Relaxed structures: Ta4WVC6

Biaxial strain was applied to Ta4WVC6 in the (0001) plane. Positive strain is tensile. The atoms and the rest of the lattice relaxed, so that the only stress is the imposed one.

Ta4WVC6 (P3m1), -1.2% biaxial strain in the (0001) plane, relaxed in PBE (Quantum ESPRESSO):
{"group": "P3m1", "cell": {"a": 3.091, "c": 15.341}, "sites": [["C", "1a", 0, 0, 0.2498], ["C", "1a", 0, 0, 0.7445], ["C", "1b", "1/3", "2/3", 0.4219], ["C", "1b", "1/3", "2/3", 0.9133], ["C", "1c", "2/3", "1/3", 0.0792], ["C", "1c", "2/3", "1/3", 0.5916], ["Ta", "1a", 0, 0, 0.5082], ["Ta", "1b", "1/3", "2/3", 0.1655], ["Ta", "1c", "2/3", "1/3", 0.3352], ["Ta", "1c", "2/3", "1/3", 0.8272], ["V", "1b", "1/3", "2/3", 0.6673], ["W", "1a", 0, 0, 0.9963]]}

Ta4WVC6 (P3m1), -2.4% biaxial strain in the (0001) plane, relaxed in PBE (Quantum ESPRESSO):
{"group": "P3m1", "cell": {"a": 3.053, "c": 15.501}, "sites": [["C", "1a", 0, 0, 0.25], ["C", "1a", 0, 0, 0.7439], ["C", "1b", "1/3", "2/3", 0.4218], ["C", "1b", "1/3", "2/3", 0.9133], ["C", "1c", "2/3", "1/3", 0.0792], ["C", "1c", "2/3", "1/3", 0.5919], ["Ta", "1a", 0, 0, 0.5076], ["Ta", "1b", "1/3", "2/3", 0.1654], ["Ta", "1c", "2/3", "1/3", 0.3355], ["Ta", "1c", "2/3", "1/3", 0.8272], ["V", "1b", "1/3", "2/3", 0.6676], ["W", "1a", 0, 0, 0.9965]]}

Ta4WVC6 (P3m1), -3.6% biaxial strain in the (0001) plane, relaxed in PBE (Quantum ESPRESSO):
{"group": "P3m1", "cell": {"a": 3.016, "c": 15.654}, "sites": [["C", "1a", 0, 0, 0.2503], ["C", "1a", 0, 0, 0.7433], ["C", "1b", "1/3", "2/3", 0.4218], ["C", "1b", "1/3", "2/3", 0.9132], ["C", "1c", "2/3", "1/3", 0.0793], ["C", "1c", "2/3", "1/3", 0.5921], ["Ta", "1a", 0, 0, 0.5074], ["Ta", "1b", "1/3", "2/3", 0.1657], ["Ta", "1c", "2/3", "1/3", 0.3358], ["Ta", "1c", "2/3", "1/3", 0.827], ["V", "1b", "1/3", "2/3", 0.6677], ["W", "1a", 0, 0, 0.9964]]}

Ta4WVC6 (P3m1), -3.6% biaxial strain in the (0001) plane, other dimensions held, relaxed in PBE (Quantum ESPRESSO):
{"group": "P3m1", "cell": {"a": 3.016, "c": 15.2}, "sites": [["C", "1a", 0, 0, 0.2501], ["C", "1a", 0, 0, 0.7431], ["C", "1b", "1/3", "2/3", 0.4222], ["C", "1b", "1/3", "2/3", 0.9129], ["C", "1c", "2/3", "1/3", 0.0792], ["C", "1c", "2/3", "1/3", 0.5926], ["Ta", "1a", 0, 0, 0.5081], ["Ta", "1b", "1/3", "2/3", 0.1654], ["Ta", "1c", "2/3", "1/3", 0.3357], ["Ta", "1c", "2/3", "1/3", 0.8268], ["V", "1b", "1/3", "2/3", 0.6676], ["W", "1a", 0, 0, 0.9963]]}
